Relaxed structures: Mo2S3Se

A uniaxial stress strained Mo2S3Se along [1-100]. Positive strain is tensile. The atoms and the rest of the lattice relaxed, so that the only stress is the imposed one.

Mo2S3Se (P3m1), -1% uniaxial strain along [1-100], relaxed in PBE+D3(BJ) (VASP):
{"group": "Cm", "cell": {"a": 5.451, "b": 3.187, "c": 12.247, "beta": 90.0}, "sites": [["Mo", "2a", 0.1668, 0.5, 0.2425], ["Mo", "2a", 0.4998, 0.5, 0.7525], ["S", "2a", 0.001, 0, 0.1163], ["S", "2a", 0.1657, 0.5, 0.6253], ["S", "2a", 0.1657, 0.5, 0.8799], ["Se", "2a", 0.001, 0, 0.3836]]}

Mo2S3Se (P3m1), -0.5% uniaxial strain along [1-100], relaxed in PBE+D3(BJ) (VASP):
{"group": "Cm", "cell": {"a": 5.479, "b": 3.183, "c": 12.239, "beta": 90.0}, "sites": [["Mo", "2a", 0.1667, 0.5, 0.2425], ["Mo", "2a", 0.4999, 0.5, 0.7525], ["S", "2a", 0.0005, 0, 0.1164], ["S", "2a", 0.1662, 0.5, 0.6253], ["S", "2a", 0.1662, 0.5, 0.8798], ["Se", "2a", 0.0005, 0, 0.3835]]}

Mo2S3Se (P3m1), +0.5% uniaxial strain along [1-100], relaxed in PBE+D3(BJ) (VASP):
{"group": "Cm", "cell": {"a": 5.534, "b": 3.176, "c": 12.222, "beta": 90.0}, "sites": [["Mo", "2a", 0.3334, 0, 0.2425], ["Mo", "2a", 0.4999, 0.5, 0.7524], ["S", "2a", 0.0005, 0, 0.1166], ["S", "2a", 0.3328, 0, 0.6255], ["S", "2a", 0.3328, 0, 0.8796], ["Se", "2a", 0.0005, 0, 0.3834]]}

Mo2S3Se (P3m1), +1% uniaxial strain along [1-100], relaxed in PBE+D3(BJ) (VASP):
{"group": "Cm", "cell": {"a": 5.562, "b": 3.172, "c": 12.213, "beta": 90.0}, "sites": [["Mo", "2a", 0.3335, 0, 0.2425], ["Mo", "2a", 0.4997, 0.5, 0.7524], ["S", "2a", 0.001, 0, 0.1167], ["S", "2a", 0.3324, 0, 0.6255], ["S", "2a", 0.3324, 0, 0.8795], ["Se", "2a", 0.001, 0, 0.3833]]}

Mo2S3Se (P3m1), +1% uniaxial strain along [1-100], other dimensions held, relaxed in PBE+D3(BJ) (VASP):
{"group": "Cm", "cell": {"a": 5.562, "b": 3.179, "c": 12.231, "beta": 90.0}, "sites": [["Mo", "2a", 0.3335, 0, 0.7575], ["Mo", "2a", 0.4998, 0.5, 0.2476], ["S", "2a", 0.0008, 0, 0.883], ["S", "2a", 0.3326, 0, 0.3742], ["S", "2a", 0.3326, 0, 0.1207], ["Se", "2a", 0.0008, 0, 0.617]]}
